Relaxed structures: Ni3N

One point defect at a time was put into Ni3N: N vacancy; Ni vacancy; N interstitial. The perfect cell has 24 atoms. Its lattice was held, and the atoms relaxed.

A neutral N vacancy in Ni3N (P6322), 24-atom cell, relaxed in r2SCAN:
{"group": "R32", "cell": {"a": 7.921, "c": 12.72}, "sites": [["N", "6c", 0, 0, 0.1641], ["N", "9d", 0, 0.6591, 0], ["Ni", "18f", 0.1038, 0.551, 0.7511], ["Ni", "18f", 0.1058, 0.2154, 0.4169], ["Ni", "18f", 0.1107, 0.2221, 0.7502]]}

A neutral Ni vacancy in Ni3N (P6322), 24-atom cell, relaxed in r2SCAN:
23
Lattice="-2.2865 -3.9603 4.24 4.573 0 4.24 -2.2865 3.9603 4.24" pbc="T T T"
Ni -0.744 -1.307 4.225
Ni 1.507 0.016 4.242
Ni -0.761 1.341 4.214
N -2.241 -1.34 5.274
N 2.292 -1.308 5.288
N 0.034 2.648 5.313
Ni -1.533 -0.035 6.337
Ni -1.561 -2.647 6.356
Ni 0.753 -1.295 6.355
Ni 3.066 0.032 6.366
Ni 0.805 1.317 6.375
Ni -1.523 2.637 6.36
N -0.004 -2.626 7.422
N -2.307 1.277 7.397
N 2.269 1.266 7.473
Ni 1.512 -2.637 8.516
Ni -0.764 -1.285 8.453
Ni -3.079 0.003 8.502
Ni 1.498 -0.041 8.508
Ni -0.757 1.306 8.468
Ni 1.558 2.632 8.468
Ni -1.511 0.019 10.612
Ni 0.739 1.331 10.599

A neutral N interstitial in Ni3N (P6322), 24-atom cell, relaxed in r2SCAN:
{"group": "R32", "cell": {"a": 7.921, "c": 12.72}, "sites": [["N", "3b", 0, 0, 0.5], ["N", "9d", 0, 0.3263, 0], ["N", "9e", 0, 0.6527, 0.5], ["Ni", "18f", 0.1054, 0.2186, 0.749], ["Ni", "18f", 0.1058, 0.8876, 0.0835], ["Ni", "18f", 0.1082, 0.555, 0.0821]]}
